Relaxed structures: LuYGa2O6

The amount of Cl in LuYGa2O6 was varied, by putting it in place of one O atom (next to 2 Ga and 1 Lu) in cells of 20 and 10 atoms. In each cell the atoms and the lattice relaxed.

LuYGa2O6 (Imm2), relaxed in r2SCAN+rVV10:
{"group": "Imm2", "cell": {"a": 5.308, "b": 7.673, "c": 5.314}, "sites": [["Ga", "4d", 0, 0.2497, 0.5003], ["Lu", "2b", 0, 0.5, 0.0271], ["O", "2a", 0, 0, 0.3917], ["O", "2b", 0, 0.5, 0.6176], ["O", "8e", 0.2464, 0.3145, 0.2459], ["Y", "2a", 0, 0, 0.9797]]}

Cl substituting for O (next to 2 Ga and 1 Lu) in LuYGa2O6 (Imm2), 8.33% Cl, relaxed in r2SCAN:
20
Lattice="0 0 5.4334 -5.4527 0 0 0 -8.214 0" pbc="T T T"
Lu 0 -4.107 0.178
Cl -2.726 0 0.784
O -4.1 -5.522 1.283
O -1.353 -5.522 1.283
O -4.1 -2.692 1.283
O -1.353 -2.692 1.283
O 0 0 2.082
Y -2.726 -4.107 2.446
Ga 0 -6.141 2.707
Ga 0 -2.073 2.707
Lu -2.726 0 3.254
O 0 -4.107 3.407
O -4.079 -6.722 4.119
O -1.374 -6.722 4.119
O -4.079 -1.492 4.119
O -1.374 -1.492 4.119
O -2.726 -4.107 4.643
Ga -2.726 -5.869 5.328
Ga -2.726 -2.345 5.328
Y 0 0 5.299

Cl substituting for O (next to 2 Ga and 1 Lu) in LuYGa2O6 (Imm2), 8.33% Cl, relaxed in PBEsol:
20
Lattice="0 0 5.4257 -5.4377 0 0 0 -8.2139 0" pbc="T T T"
Lu 0 -4.107 0.184
Cl -2.719 0 0.782
O -4.088 -5.514 1.283
O -1.349 -5.514 1.283
O -4.088 -2.7 1.283
O -1.349 -2.7 1.283
O 0 0 2.071
Y -2.719 -4.107 2.432
Ga 0 -6.142 2.705
Ga 0 -2.072 2.705
Lu -2.719 0 3.247
O 0 -4.107 3.409
O -4.07 -6.737 4.119
O -1.368 -6.737 4.119
O -4.07 -1.477 4.119
O -1.368 -1.477 4.119
O -2.719 -4.107 4.619
Ga -2.719 -5.87 5.317
Ga -2.719 -2.344 5.317
Y 0 0 5.287

Cl substituting for O (next to 2 Ga and 1 Lu) in LuYGa2O6 (Imm2), 8.33% Cl, relaxed in r2SCAN+rVV10:
20
Lattice="0 0 5.4249 -5.4306 0 0 0 -8.1737 0" pbc="T T T"
Lu 0 -4.087 0.173
Cl -2.715 0 0.777
O -4.085 -5.501 1.283
O -1.345 -5.501 1.283
O -4.085 -2.673 1.283
O -1.345 -2.673 1.283
O 0 0 2.086
Y -2.715 -4.087 2.448
Ga 0 -6.111 2.702
Ga 0 -2.062 2.702
Lu -2.715 0 3.241
O 0 -4.087 3.395
O -4.064 -6.684 4.11
O -1.367 -6.684 4.11
O -4.064 -1.489 4.11
O -1.367 -1.489 4.11
O -2.715 -4.087 4.641
Ga -2.715 -5.844 5.322
Ga -2.715 -2.33 5.322
Y 0 0 5.293

Cl substituting for O (next to 2 Ga and 1 Lu) in LuYGa2O6 (Imm2), 16.7% Cl, relaxed in r2SCAN:
10
Lattice="0 0 -5.5766 -5.6037 0 0 -2.8018 4.3004 -2.7883" pbc="T T T"
Ga -2.802 2.481 -5.696
Cl -2.802 0 -4.746
O -7.011 2.842 -4.193
O -4.197 2.842 -4.193
O 0 0 -3.628
Ga -5.604 1.819 -2.907
Lu -2.802 0 -2.209
O -4.209 1.459 -1.405
O -1.395 1.459 -1.405
Y 0 0 -0.29

Cl substituting for O (next to 2 Ga and 1 Lu) in LuYGa2O6 (Imm2), 16.7% Cl, relaxed in PBEsol:
10
Lattice="0 0 -5.5661 -5.5755 0 0 -2.7877 4.29 -2.7831" pbc="T T T"
Ga -2.788 2.468 -5.69
Cl -2.788 0 -4.742
O -6.973 2.84 -4.174
O -4.178 2.84 -4.174
O 0 0 -3.636
Ga -5.575 1.822 -2.907
Lu -2.788 0 -2.212
O -4.185 1.45 -1.391
O -1.39 1.45 -1.391
Y 0 0 -0.296

Cl substituting for O (next to 2 Ga and 1 Lu) in LuYGa2O6 (Imm2), 16.7% Cl, relaxed in r2SCAN+rVV10:
10
Lattice="0 0 -5.5648 -5.5746 0 0 -2.7873 4.2781 -2.7824" pbc="T T T"
Ga -2.787 2.461 -5.686
Cl -2.787 0 -4.743
O -6.972 2.819 -4.181
O -4.178 2.819 -4.181
O 0 0 -3.614
Ga -5.575 1.817 -2.904
Lu -2.787 0 -2.214
O -4.184 1.459 -1.398
O -1.39 1.459 -1.398
Y 0 0 -0.285
